Orthorhombic KAlS2 from first principles

This crystal was built from RbAlS2 (Ama2) by replacing Rb by K.

We optimised the atoms and lattice with plane-wave HSE06 in our DFT code, keeping the symmetry. We then ran rSCAN (Quantum ESPRESSO) on the result. For comparison we relaxed it with r2SCAN (our DFT code) and the machine-learned potential SevenNet-0.

Computing times, on virtual CPUs of a shared AMD EPYC server
Method | k-points | One run
HSE06 (our DFT code) | 5×4×4 | 55 s on 2 CPUs
r2SCAN (our DFT code) | 5×4×4 | 36 s on 1 CPU
rSCAN (Quantum ESPRESSO) | 5×4×4 | not given
DD-PBE0 (VASP) | 3×2×2 | not given
HSE06+BSE (VASP) | 4×4×4 | not given
SevenNet-0 | n/a | under 1 s on 1 CPU
One run is the wall time to compute the 8-atom cell from scratch, at fixed geometry with those k-points, plus any analysis of its bands, orbitals and charges, which differs between methods. One run of DD-PBE0 (VASP) leaves out the run for its permittivity. The time of a method with +BSE in its name includes its semilocal bands and screening, but not the run whose gap it borrows.

A machine-learned potential finds that this structure, once disturbed, distorts and gains at least 9 meV per atom. The formation energy's elemental references include the S8 molecule.

data_KAlS2
_symmetry_space_group_name_H-M 'Ama2'
_symmetry_Int_Tables_number 40
_cell_length_a 5.791
_cell_length_b 12.257
_cell_length_c 6.857
_cell_angle_alpha 90
_cell_angle_beta 90
_cell_angle_gamma 90
loop_
_atom_site_label
_atom_site_fract_x
_atom_site_fract_y
_atom_site_fract_z
Al1 0 0 0.6046
S1 0.75 0.1061 0.4423
S2 0.25 0.0967 0.789
K1 0.25 0.3191 0.4979

Property | HSE06 | r2SCAN | SevenNet-0 | rSCAN
Band gap (eV) | 4.20 | 3.80 | n/a | 3.60
Formation energy (eV/atom) | −1.410 | −1.486 | −1.284 | n/a
Volume per atom (Å³) | 30.42 | 29.40 | 31.29 | n/a
Harmonic-mean electron mass (m_e) | n/a | 0.390 | n/a | n/a

In HSE06 the gap is indirect. The hybrid DD-PBE0 in the program VASP disagrees on the band gap, giving 5.57 eV. Local-orbital LDA in the program CP2K disagrees on the volume per atom, giving 26.68 Å³. Excitons were added by the Bethe-Salpeter equation (HSE06+BSE, in VASP), on PBEsol bands moved rigidly to the gap of HSE06. The equation's k-mesh and limited bands can put its refractive index 5% off, or 10% near the absorption edge. HSE06's gap is often 1 to 3 eV too narrow in a wide-gap crystal, and about 1 eV in a thin film, which puts the excitons too low by as much, and an index up to 15% too high. In HSE06+BSE, the mean refractive index at 589 nm is 2.01. The cohesive energies that follow leave out zero-point motion and spin-orbit coupling. Auxiliary-field quantum Monte Carlo (AFQMC, in our DFT code with VASP) gives a cohesive energy of 4.10 ± 0.08 eV/atom at the HSE06 geometry, while PBEsol gives 4.13, r2SCAN gives 4.06, Hartree-Fock gives 2.85 and the RPA on Hartree-Fock's orbitals gives 3.85.

At 0 K, HSE06 finds no imaginary vibration at the zone centre, though PBEsol in our DFT code finds it unstable against strain.